Relaxed structures: Ti2VS4Se2

In Ti2VS4Se2, one Se atom in 8 (site 2 of 2) was replaced by Cl, Sb or I. All runs used one cell of 36 atoms, in which the atoms and the lattice relaxed.

Ti2VS4Se2 (P3m1), spin-polarized, relaxed in r2SCAN+D3(BJ):
{"group": "P3m1", "cell": {"a": 3.4, "c": 17.443}, "sites": [["S", "1b", "1/3", "2/3", 0.5812], ["S", "1c", "2/3", "1/3", 0.0862], ["S", "1c", "2/3", "1/3", 0.4251], ["S", "1c", "2/3", "1/3", 0.7448], ["Se", "1b", "1/3", "2/3", 0.257], ["Se", "1b", "1/3", "2/3", 0.9154], ["Ti", "1a", 0, 0, 0.1645], ["Ti", "1a", 0, 0, 0.8227], ["V", "1a", 0, 0, 0.5031]]}

Cl substituting for Se (site 2 of 2) in Ti2VS4Se2 (P3m1), 1 in 8, spin-polarized, relaxed in PBE+D3(BJ):
{"group": "P3m1", "cell": {"a": 6.702, "c": 17.006}, "sites": [["Cl", "1a", 0, 0, 0.254], ["S", "1a", 0, 0, 0.5773], ["S", "1c", "2/3", "1/3", 0.0816], ["S", "1c", "2/3", "1/3", 0.4176], ["S", "1c", "2/3", "1/3", 0.7409], ["S", "3d", 0.003, 0.5015, 0.5864], ["S", "3d", 0.1655, 0.331, 0.0828], ["S", "3d", 0.1661, 0.3322, 0.424], ["S", "3d", 0.1663, 0.3327, 0.741], ["Se", "1a", 0, 0, 0.9197], ["Se", "3d", 0.0002, 0.5001, 0.9197], ["Se", "3d", 0.5003, 0.0006, 0.2617], ["Ti", "1b", "1/3", "2/3", 0.1642], ["Ti", "1b", "1/3", "2/3", 0.8223], ["Ti", "3d", 0.3332, 0.1666, 0.8227], ["Ti", "3d", 0.339, 0.1695, 0.1647], ["V", "1b", "1/3", "2/3", 0.4958], ["V", "3d", 0.3598, 0.1799, 0.5058]]}

Cl substituting for Se (site 2 of 2) in Ti2VS4Se2 (P3m1), 1 in 8, spin-polarized, relaxed in r2SCAN+D3(BJ):
{"group": "P3m1", "cell": {"a": 6.816, "c": 17.382}, "sites": [["Cl", "1a", 0, 0, 0.2516], ["S", "1a", 0, 0, 0.5733], ["S", "1c", "2/3", "1/3", 0.0856], ["S", "1c", "2/3", "1/3", 0.4205], ["S", "1c", "2/3", "1/3", 0.7448], ["S", "3d", 0.0049, 0.5024, 0.5826], ["S", "3d", 0.1652, 0.3304, 0.0872], ["S", "3d", 0.1656, 0.3311, 0.4268], ["S", "3d", 0.1663, 0.3327, 0.7449], ["Se", "1a", 0, 0, 0.9157], ["Se", "3d", 0.0002, 0.5001, 0.9157], ["Se", "3d", 0.5004, 0.0008, 0.2579], ["Ti", "1b", "1/3", "2/3", 0.1647], ["Ti", "1b", "1/3", "2/3", 0.8224], ["Ti", "3d", 0.3332, 0.1666, 0.8228], ["Ti", "3d", 0.3404, 0.1702, 0.1654], ["V", "1b", "1/3", "2/3", 0.4907], ["V", "3d", 0.3635, 0.1817, 0.5069]]}

Sb substituting for Se (site 2 of 2) in Ti2VS4Se2 (P3m1), 1 in 8, spin-polarized, relaxed in PBE+D3(BJ):
{"group": "P3m1", "cell": {"a": 6.688, "c": 17.007}, "sites": [["S", "1a", 0, 0, 0.5771], ["S", "1c", "2/3", "1/3", 0.0783], ["S", "1c", "2/3", "1/3", 0.4167], ["S", "1c", "2/3", "1/3", 0.7399], ["S", "3d", 0.0043, 0.5021, 0.5861], ["S", "3d", 0.1644, 0.3289, 0.4239], ["S", "3d", 0.1654, 0.3307, 0.082], ["S", "3d", 0.1663, 0.3325, 0.7399], ["Sb", "1a", 0, 0, 0.2839], ["Se", "1a", 0, 0, 0.919], ["Se", "3d", 0.0005, 0.5003, 0.9189], ["Se", "3d", 0.003, 0.5015, 0.2616], ["Ti", "1b", "1/3", "2/3", 0.1629], ["Ti", "1b", "1/3", "2/3", 0.8214], ["Ti", "3d", 0.3332, 0.1666, 0.8219], ["Ti", "3d", 0.3414, 0.1707, 0.1617], ["V", "1b", "1/3", "2/3", 0.4971], ["V", "3d", 0.3595, 0.1798, 0.5052]]}

Sb substituting for Se (site 2 of 2) in Ti2VS4Se2 (P3m1), 1 in 8, spin-polarized, relaxed in r2SCAN+D3(BJ):
{"group": "P3m1", "cell": {"a": 6.814, "c": 17.43}, "sites": [["S", "1a", 0, 0, 0.5728], ["S", "1c", "2/3", "1/3", 0.0822], ["S", "1c", "2/3", "1/3", 0.4205], ["S", "1c", "2/3", "1/3", 0.7442], ["S", "3d", 0.0051, 0.5025, 0.583], ["S", "3d", 0.1641, 0.3281, 0.4285], ["S", "3d", 0.1657, 0.3315, 0.0861], ["S", "3d", 0.1662, 0.3325, 0.7441], ["Sb", "1a", 0, 0, 0.2792], ["Se", "1a", 0, 0, 0.9146], ["Se", "3d", 0.0005, 0.5003, 0.9145], ["Se", "3d", 0.0026, 0.5013, 0.257], ["Ti", "1b", "1/3", "2/3", 0.1635], ["Ti", "1b", "1/3", "2/3", 0.8214], ["Ti", "3d", 0.3332, 0.1666, 0.822], ["Ti", "3d", 0.3406, 0.1703, 0.1611], ["V", "1b", "1/3", "2/3", 0.4919], ["V", "3d", 0.3645, 0.1823, 0.5071]]}

I substituting for Se (site 2 of 2) in Ti2VS4Se2 (P3m1), 1 in 8, spin-polarized, relaxed in PBE+D3(BJ):
{"group": "P3m1", "cell": {"a": 6.749, "c": 17.133}, "sites": [["I", "1a", 0, 0, 0.2709], ["S", "1a", 0, 0, 0.5782], ["S", "1c", "2/3", "1/3", 0.0767], ["S", "1c", "2/3", "1/3", 0.4205], ["S", "1c", "2/3", "1/3", 0.7421], ["S", "3d", 0.0023, 0.5012, 0.5885], ["S", "3d", 0.165, 0.3301, 0.0802], ["S", "3d", 0.1663, 0.3326, 0.742], ["S", "3d", 0.167, 0.3339, 0.4291], ["Se", "1a", 0, 0, 0.918], ["Se", "3d", 0.0004, 0.5002, 0.9179], ["Se", "3d", 0.0005, 0.5003, 0.2559], ["Ti", "1b", "1/3", "2/3", 0.1596], ["Ti", "1b", "1/3", "2/3", 0.8218], ["Ti", "3d", 0.3331, 0.1666, 0.8224], ["Ti", "3d", 0.3428, 0.1714, 0.1594], ["V", "1b", "1/3", "2/3", 0.4993], ["V", "3d", 0.3621, 0.1811, 0.5088]]}

I substituting for Se (site 2 of 2) in Ti2VS4Se2 (P3m1), 1 in 8, spin-polarized, relaxed in r2SCAN+D3(BJ):
{"group": "P3m1", "cell": {"a": 6.853, "c": 17.524}, "sites": [["I", "1a", 0, 0, 0.2691], ["S", "1a", 0, 0, 0.5748], ["S", "1c", "2/3", "1/3", 0.0808], ["S", "1c", "2/3", "1/3", 0.4237], ["S", "1c", "2/3", "1/3", 0.7456], ["S", "3d", 0.0041, 0.502, 0.5849], ["S", "3d", 0.1647, 0.3293, 0.0844], ["S", "3d", 0.1661, 0.3323, 0.4316], ["S", "3d", 0.1663, 0.3326, 0.7455], ["Se", "1a", 0, 0, 0.9141], ["Se", "3d", 0.0003, 0.5002, 0.2522], ["Se", "3d", 0.0004, 0.5002, 0.9141], ["Ti", "1b", "1/3", "2/3", 0.16], ["Ti", "1b", "1/3", "2/3", 0.8218], ["Ti", "3d", 0.3332, 0.1666, 0.8224], ["Ti", "3d", 0.3439, 0.1719, 0.1602], ["V", "1b", "1/3", "2/3", 0.4944], ["V", "3d", 0.3647, 0.1823, 0.51]]}
